Relaxed structures: Cs2HfBrI5

In Cs2HfBrI5, every Cs atom was replaced by Na, K or Rb. Each began in the structure of Cs2HfBrI5, and the atoms and the lattice relaxed within its symmetry.

Cs2HfBrI5 (I4mm), relaxed in r2SCAN+SOC:
{"group": "I4mm", "cell": {"a": 8.32, "c": 11.567}, "sites": [["Br", "2a", 0, 0, 0.9775], ["Cs", "4b", 0, 0.5, 0.4999], ["Hf", "2a", 0, 0, 0.7535], ["I", "2a", 0, 0, 0.5064], ["I", "8c", 0.2431, 0.2431, 0.7502]]}

Na2HfBrI5 (I4mm), unstable to distortion according to a learned potential, relaxed in PBEsol:
{"group": "I4mm", "cell": {"a": 8.109, "c": 11.69}, "sites": [["Br", "2a", 0, 0, 0.9992], ["Hf", "2a", 0, 0, 0.7815], ["I", "2a", 0, 0, 0.5416], ["I", "8c", 0.2488, 0.2488, 0.7794], ["Na", "4b", 0, 0.5, 0.399]]}

Na2HfBrI5 (I4mm), unstable to distortion according to a learned potential, relaxed in r2SCAN+SOC:
{"group": "I4mm", "cell": {"a": 8.298, "c": 11.929}, "sites": [["Br", "2a", 0, 0, 0.998], ["Hf", "2a", 0, 0, 0.7836], ["I", "2a", 0, 0, 0.5472], ["I", "8c", 0.2456, 0.2456, 0.7824], ["Na", "4b", 0, 0.5, 0.3898]]}

K2HfBrI5 (I4mm), unstable to distortion according to a learned potential, relaxed in PBEsol:
{"group": "I4mm", "cell": {"a": 8.077, "c": 10.887}, "sites": [["Br", "2a", 0, 0, 0.99], ["Hf", "2a", 0, 0, 0.7547], ["I", "2a", 0, 0, 0.4963], ["I", "8c", 0.2479, 0.2479, 0.7495], ["K", "4b", 0, 0.5, 0.4994]]}

K2HfBrI5 (I4mm), unstable to distortion according to a learned potential, relaxed in r2SCAN+SOC:
{"group": "I4mm", "cell": {"a": 8.243, "c": 11.063}, "sites": [["Br", "2a", 0, 0, 0.9873], ["Hf", "2a", 0, 0, 0.7543], ["I", "2a", 0, 0, 0.4983], ["I", "8c", 0.245, 0.245, 0.7498], ["K", "4b", 0, 0.5, 0.4994]]}

Rb2HfBrI5 (I4mm), unstable to distortion according to a learned potential, relaxed in PBEsol:
{"group": "I4mm", "cell": {"a": 8.093, "c": 11.064}, "sites": [["Br", "2a", 0, 0, 0.9864], ["Hf", "2a", 0, 0, 0.7543], ["I", "2a", 0, 0, 0.4992], ["I", "8c", 0.2475, 0.2475, 0.7497], ["Rb", "4b", 0, 0.5, 0.4996]]}

Rb2HfBrI5 (I4mm), unstable to distortion according to a learned potential, relaxed in r2SCAN+SOC:
{"group": "I4mm", "cell": {"a": 8.262, "c": 11.266}, "sites": [["Br", "2a", 0, 0, 0.9834], ["Hf", "2a", 0, 0, 0.754], ["I", "2a", 0, 0, 0.5016], ["I", "8c", 0.2446, 0.2446, 0.7499], ["Rb", "4b", 0, 0.5, 0.4996]]}

Rb2HfBrI5 (I4mm), held on the lattice of Cs2HfBrI5, relaxed in r2SCAN:
{"group": "I4mm", "cell": {"a": 8.322, "c": 11.567}, "sites": [["Br", "2a", 0, 0, 0.9778], ["Hf", "2a", 0, 0, 0.754], ["I", "2a", 0, 0, 0.5068], ["I", "8c", 0.2431, 0.2431, 0.7504], ["Rb", "4b", 0, 0.5, 0.4989]]}

Rb2HfBrI5 (I4mm), held on the lattice of Cs2HfBrI5, relaxed in PBEsol:
{"group": "I4mm", "cell": {"a": 8.129, "c": 11.309}, "sites": [["Br", "2a", 0, 0, 0.9816], ["Hf", "2a", 0, 0, 0.7542], ["I", "2a", 0, 0, 0.5034], ["I", "8c", 0.2466, 0.2466, 0.75], ["Rb", "4b", 0, 0.5, 0.4994]]}

Rb2HfBrI5 (I4mm), held on the lattice of Cs2HfBrI5, relaxed in r2SCAN+SOC:
{"group": "I4mm", "cell": {"a": 8.321, "c": 11.567}, "sites": [["Br", "2a", 0, 0, 0.9778], ["Hf", "2a", 0, 0, 0.7539], ["I", "2a", 0, 0, 0.5067], ["I", "8c", 0.2432, 0.2432, 0.7504], ["Rb", "4b", 0, 0.5, 0.499]]}
